Relaxed structures: Co3PtGeSi3

In Co3PtGeSi3, every Pt atom was replaced by Ni, Ru or Pd. Each began in the structure of Co3PtGeSi3, and the atoms and the lattice relaxed within its symmetry.

Co3NiGeSi3 (R3), held on the lattice of Co3PtGeSi3, relaxed in PBE:
{"group": "R3", "cell": {"a": 6.463, "c": 8.094}, "sites": [["Co", "9b", 0.086, 0.6772, 0.0495], ["Ge", "3a", 0, 0, 0.1592], ["Ni", "3a", 0, 0, 0.8556], ["Si", "9b", 0.0443, 0.2683, 0.6122]]}
